TiZrSb (I4mm)

TiZrSb was derived from TiNbSb (I4mm) by replacing Nb by Zr.

How was it computed?
Structure relaxed by r2SCAN in a DFT program. Relaxed separately: the hybrid HSE06.

Computing times, on virtual CPUs of a shared AMD EPYC server
Method | k-points | One run
r2SCAN | 11×11×11 | 42 s on 1 CPU
r2SCAN+SOC | 11×11×11 | 55 s on 1 CPU
HSE06 | 9×9×9 | 31 s on 4 CPUs
PBEsol+DMFT (w2dynamics) | 16×16×16 | not given
One run is the wall time to compute the 3-atom cell from scratch, at fixed geometry with those k-points, plus any analysis of its bands, orbitals and charges, which differs between methods. DMFT's k-points and times are for primitive cells, which can have fewer atoms, and one run covers its bands and all the iterations of its loop.

The plasma energy is the unscreened one, from the bands' slopes on the Fermi surface, which was sampled on a fine grid of its own, and not on the k-mesh. It is not the plasmon's energy, which is shifted by transitions between bands. Among metals that have been measured, Drude fits to optical data mostly come within 10% of such values for simple and noble metals. They are up to about 40% lower for transition metals and their compounds, and lower still for strongly correlated ones. The mean over directions is a root mean square. The resistivity is only the part that phonons cause in a perfect, ordered crystal, by the Boltzmann equation with harmonic phonons and no thermal expansion. In tests, half of 74 compounds measured 1.1 to 2 times r2SCAN's value, or 1.2 to 2.1 times PBEsol's, in part from their defects. A quarter measured more, carbides often several times as much, and a few about a third less than was computed. The mean over directions is the inverse of the mean conductivity, and is near a polycrystal's value. HSE06 tends to make a metal's bands too wide and its moments too large, so a GGA is often nearer to measurement.

What does the calculation predict?
Property | r2SCAN | HSE06
Formation energy (eV/atom) | −0.523 | −0.544
Volume per atom (Å³) | 20.42 | 20.17
Resistivity from phonons at 300 K (mean over directions), in μΩ cm | 55.5 | n/a
Drude plasma energy (mean over directions), in eV | 3.02 | n/a

It has no band gap in r2SCAN, and the states at the Fermi level are mainly Ti d and Zr d. It has none in HSE06 either. Dynamical mean-field theory (PBEsol+DMFT in w2dynamics; U = 3.7 eV and J = 0.57 eV on Ti d; a static U of 2 eV on Sb p) describes the paramagnet at 600 K. Such results depend on U and J, and some true Mott insulators stay metals. The paramagnet is a Fermi liquid. It has a mass enhancement of 1.1 and no large unscreened d moment.

What is known of its stability?
At 0 K, r2SCAN finds no imaginary vibration in a supercell of 192 atoms.

Where are the atoms?
data_TiZrSb
_symmetry_space_group_name_H-M 'I4mm'
_symmetry_Int_Tables_number 107
_cell_length_a 3.638
_cell_length_b 3.638
_cell_length_c 9.254
_cell_angle_alpha 90
_cell_angle_beta 90
_cell_angle_gamma 90
loop_
_atom_site_label
_atom_site_fract_x
_atom_site_fract_y
_atom_site_fract_z
Ti1 0 0 0.9895
Zr1 0 0 0.6641
Sb1 0 0 0.3359